Trigonal HfZrBr3Cl3 from first principles

HfZrBr3Cl3 was built from Zr2Br3Cl3 (P-62m; itself made from ZrCl3 by substitution) by making a 1 + 1 superlattice of Zr and Hf (0001) planes.

GPAW relaxed the cell in PBE+D3(BJ), with GPAW's PBE PAW data sets, plane waves to 550 eV, Gaussian smearing of 0.1 eV, D3(BJ) dispersion.

Computing times, on virtual CPUs of a shared server
Method | k-points | One run
PBE+D3(BJ) (GPAW) | 7×7×7 | 3.6 min on 2 CPUs
One run is the wall time to compute the 8-atom cell from scratch, at fixed geometry with those k-points, plus any analysis of its bands, orbitals and charges, which differs between methods.

The density of states is a broadened average over interpolated bands, and can be 20% or more from the value at the Fermi level itself. The orbitals' densities at the program's own Fermi level add up to more than the PBE+D3(BJ) density of states. Two such values in three are over 10% too low, and some by half. The formation energy's elemental references include the Br2 molecule.

Method | Formation energy (eV/atom) | Volume per atom (Å³) | Density of states within 0.4 eV of E_F (states/eV per atom)
PBE+D3(BJ) | −1.727 | 28.52 | 0.31

It has no band gap in PBE+D3(BJ), and the states at the Fermi level are mainly Zr d and Hf d.

data_HfZrBr3Cl3
_symmetry_space_group_name_H-M 'P31m'
_symmetry_Int_Tables_number 157
_cell_length_a 6.587
_cell_length_b 6.587
_cell_length_c 6.074
_cell_angle_alpha 90
_cell_angle_beta 90
_cell_angle_gamma 120
loop_
_atom_site_label
_atom_site_fract_x
_atom_site_fract_y
_atom_site_fract_z
Cl1 0 0.3108 0.504
Br1 0 0.6668 0.9962
Hf1 0 0 0.7463
Zr1 0 0 0.253